Relaxed structures: Sr2TiTaO6

One point defect at a time was put into Sr2TiTaO6: O vacancy (next to 1 Ta and 1 Ti); H interstitial. The perfect cell has 30 atoms. Its lattice was held, and the atoms relaxed.

Sr2TiTaO6 (P4/mmm), relaxed in r2SCAN (VASP):
{"group": "P4/mmm", "cell": {"a": 3.983, "c": 7.975}, "sites": [["O", "2e", 0, 0.5, 0.5], ["O", "2f", 0, 0.5, 0], ["O", "2g", 0, 0, 0.2508], ["Sr", "2h", 0.5, 0.5, 0.2308], ["Ta", "1b", 0, 0, 0.5], ["Ti", "1a", 0, 0, 0]]}

A neutral O vacancy (next to 1 Ta and 1 Ti) in Sr2TiTaO6 (P4/mmm), 30-atom cell, relaxed in r2SCAN (VASP):
{"group": "Cmm2", "cell": {"a": 5.633, "b": 16.898, "c": 7.975}, "sites": [["O", "2a", 0, 0, 0.2536], ["O", "4c", 0.25, 0.25, 0.0106], ["O", "4c", 0.25, 0.25, 0.4863], ["O", "4e", 0, 0.3265, 0.7489], ["O", "4e", 0, 0.3418, 0.2507], ["O", "8f", 0.2479, 0.0827, 0.9909], ["O", "8f", 0.2481, 0.0828, 0.513], ["Sr", "2b", 0, 0.5, 0.2249], ["Sr", "2b", 0, 0.5, 0.7644], ["Sr", "4e", 0, 0.1659, 0.2308], ["Sr", "4e", 0, 0.168, 0.7689], ["Ta", "2a", 0, 0, 0.5055], ["Ta", "4e", 0, 0.3334, 0.4998], ["Ti", "2a", 0, 0, 0.9929], ["Ti", "4e", 0, 0.3333, 0.0008]]}

A neutral O vacancy (next to 1 Ta and 1 Ti) in Sr2TiTaO6 (P4/mmm), 30-atom cell, relaxed in PBE (VASP):
{"group": "Cmm2", "cell": {"a": 5.671, "b": 17.014, "c": 8.033}, "sites": [["O", "2a", 0, 0, 0.2541], ["O", "4c", 0.25, 0.25, 0.0116], ["O", "4c", 0.25, 0.25, 0.4851], ["O", "4e", 0, 0.3259, 0.7488], ["O", "4e", 0, 0.3423, 0.2509], ["O", "8f", 0.2477, 0.0826, 0.9906], ["O", "8f", 0.248, 0.0828, 0.514], ["Sr", "2b", 0, 0.5, 0.2226], ["Sr", "2b", 0, 0.5, 0.7643], ["Sr", "4e", 0, 0.1664, 0.2299], ["Sr", "4e", 0, 0.1677, 0.7698], ["Ta", "2a", 0, 0, 0.5046], ["Ta", "4e", 0, 0.3333, 0.4998], ["Ti", "2a", 0, 0, 0.9938], ["Ti", "4e", 0, 0.3333, 0.0009]]}

A neutral H interstitial in Sr2TiTaO6 (P4/mmm), 30-atom cell, relaxed in r2SCAN (VASP):
{"group": "Cmmm", "cell": {"a": 5.633, "b": 16.898, "c": 7.975}, "sites": [["H", "2c", 0, 0.5, 0.5], ["O", "4e", 0.25, 0.25, 0], ["O", "4f", 0.25, 0.25, 0.5], ["O", "4k", 0, 0, 0.2516], ["O", "8n", 0, 0.3338, 0.2507], ["O", "8p", 0.2485, 0.0839, 0], ["O", "8q", 0.2233, 0.0934, 0.5], ["Sr", "4l", 0, 0.5, 0.2236], ["Sr", "8n", 0, 0.1665, 0.2372], ["Ta", "2d", 0, 0, 0.5], ["Ta", "4j", 0, 0.3352, 0.5], ["Ti", "2a", 0, 0, 0], ["Ti", "4i", 0, 0.3327, 0]]}

A neutral H interstitial in Sr2TiTaO6 (P4/mmm), 30-atom cell, relaxed in PBE (VASP):
{"group": "Cmmm", "cell": {"a": 5.671, "b": 17.014, "c": 8.033}, "sites": [["H", "2c", 0, 0.5, 0.5], ["O", "4e", 0.25, 0.25, 0], ["O", "4f", 0.25, 0.25, 0.5], ["O", "4k", 0, 0, 0.2516], ["O", "8n", 0, 0.3336, 0.2508], ["O", "8p", 0.2485, 0.0839, 0], ["O", "8q", 0.2254, 0.0927, 0.5], ["Sr", "4l", 0, 0.5, 0.2233], ["Sr", "8n", 0, 0.1662, 0.2362], ["Ta", "2d", 0, 0, 0.5], ["Ta", "4j", 0, 0.3347, 0.5], ["Ti", "2a", 0, 0, 0], ["Ti", "4i", 0, 0.3326, 0]]}
